Relaxed structures: Zr4CoNi

In Zr4CoNi, every Co atom was replaced by Fe, Cu or Pd. Each began in the structure of Zr4CoNi, and the atoms and the lattice relaxed within its symmetry.

Zr4CoNi (I422), relaxed in r2SCAN (our DFT code):
{"group": "I422", "cell": {"a": 6.384, "c": 5.366}, "sites": [["Co", "2a", 0, 0, 0], ["Ni", "2b", 0, 0, 0.5], ["Zr", "8j", 0.1675, 0.3325, 0.75]]}

Zr4CoNi (I422), relaxed in PBEsol (our DFT code):
{"group": "I422", "cell": {"a": 6.343, "c": 5.253}, "sites": [["Co", "2a", 0, 0, 0], ["Ni", "2b", 0, 0, 0.5], ["Zr", "8j", 0.1658, 0.3342, 0.75]]}

Zr4CoNi (I422), relaxed in optB88-vdW (VASP):
{"group": "I422", "cell": {"a": 6.395, "c": 5.333}, "sites": [["Co", "2a", 0, 0, 0], ["Ni", "2b", 0, 0, 0.5], ["Zr", "8j", 0.1658, 0.3342, 0.75]]}

Zr4CoNi (I422), relaxed in mBEEF (VASP):
{"group": "I422", "cell": {"a": 6.35, "c": 5.339}, "sites": [["Co", "2a", 0, 0, 0], ["Ni", "2b", 0, 0, 0.5], ["Zr", "8j", 0.1673, 0.3327, 0.75]]}

Zr4CoNi (I422), relaxed in HSE06 (our DFT code):
{"group": "I422", "cell": {"a": 6.33, "c": 5.449}, "sites": [["Co", "2a", 0, 0, 0], ["Ni", "2b", 0, 0, 0.5], ["Zr", "8j", 0.1698, 0.3302, 0.75]]}

Zr4CoNi (I422), relaxed in HSE12 (our DFT code):
{"group": "I422", "cell": {"a": 6.314, "c": 5.494}, "sites": [["Co", "2a", 0, 0, 0], ["Ni", "2b", 0, 0, 0.5], ["Zr", "8j", 0.1711, 0.3289, 0.75]]}

Zr4FeNi (I422), relaxed in r2SCAN (our DFT code):
{"group": "I422", "cell": {"a": 6.317, "c": 5.586}, "sites": [["Fe", "2a", 0, 0, 0], ["Ni", "2b", 0, 0, 0.5], ["Zr", "8j", 0.1751, 0.3249, 0.75]]}

Zr4FeNi (I422), relaxed in PBEsol (our DFT code):
{"group": "I422", "cell": {"a": 6.294, "c": 5.387}, "sites": [["Fe", "2a", 0, 0, 0], ["Ni", "2b", 0, 0, 0.5], ["Zr", "8j", 0.1697, 0.3303, 0.75]]}

Zr4FeNi (I422), relaxed in mBEEF (VASP):
{"group": "I422", "cell": {"a": 6.276, "c": 5.579}, "sites": [["Fe", "2a", 0, 0, 0], ["Ni", "2b", 0, 0, 0.5], ["Zr", "8j", 0.1754, 0.3246, 0.75]]}

Zr4FeNi (I422), relaxed in HSE06 (our DFT code):
{"group": "I422", "cell": {"a": 6.271, "c": 5.667}, "sites": [["Fe", "2a", 0, 0, 0], ["Ni", "2b", 0, 0, 0.5], ["Zr", "8j", 0.1773, 0.3227, 0.75]]}

Zr4CuNi (I422), relaxed in r2SCAN (our DFT code):
{"group": "I422", "cell": {"a": 6.575, "c": 5.172}, "sites": [["Cu", "2a", 0, 0, 0], ["Ni", "2b", 0, 0, 0.5], ["Zr", "8j", 0.161, 0.339, 0.75]]}

Zr4CuNi (I422), relaxed in PBEsol (our DFT code):
{"group": "I422", "cell": {"a": 6.529, "c": 5.065}, "sites": [["Cu", "2a", 0, 0, 0], ["Ni", "2b", 0, 0, 0.5], ["Zr", "8j", 0.1603, 0.3397, 0.75]]}

Zr4CuNi (I422), relaxed in mBEEF (VASP):
{"group": "I422", "cell": {"a": 6.547, "c": 5.13}, "sites": [["Cu", "2a", 0, 0, 0], ["Ni", "2b", 0, 0, 0.5], ["Zr", "8j", 0.1607, 0.3393, 0.75]]}

Zr4CuNi (I422), relaxed in HSE06 (our DFT code):
{"group": "I422", "cell": {"a": 6.541, "c": 5.239}, "sites": [["Cu", "2a", 0, 0, 0], ["Ni", "2b", 0, 0, 0.5], ["Zr", "8j", 0.1612, 0.3388, 0.75]]}

Zr4PdNi (I422), relaxed in PBEsol (our DFT code):
{"group": "I422", "cell": {"a": 6.547, "c": 5.217}, "sites": [["Ni", "2b", 0, 0, 0.5], ["Pd", "2a", 0, 0, 0], ["Zr", "8j", 0.1599, 0.3401, 0.75]]}

Zr4PdNi (I422), relaxed in optB88-vdW (VASP):
{"group": "I422", "cell": {"a": 6.61, "c": 5.284}, "sites": [["Ni", "2b", 0, 0, 0.5], ["Pd", "2a", 0, 0, 0], ["Zr", "8j", 0.1594, 0.3406, 0.75]]}

Zr4PdNi (I422), relaxed in mBEEF (VASP):
{"group": "I422", "cell": {"a": 6.569, "c": 5.273}, "sites": [["Ni", "2b", 0, 0, 0.5], ["Pd", "2a", 0, 0, 0], ["Zr", "8j", 0.1606, 0.3394, 0.75]]}

Zr4PdNi (I422), relaxed in HSE06 (our DFT code):
{"group": "I422", "cell": {"a": 6.57, "c": 5.338}, "sites": [["Ni", "2b", 0, 0, 0.5], ["Pd", "2a", 0, 0, 0], ["Zr", "8j", 0.1614, 0.3386, 0.75]]}

Zr4PdNi (I422), relaxed in HSE12 (our DFT code):
{"group": "I422", "cell": {"a": 6.556, "c": 5.361}, "sites": [["Ni", "2b", 0, 0, 0.5], ["Pd", "2a", 0, 0, 0], ["Zr", "8j", 0.1622, 0.3378, 0.75]]}
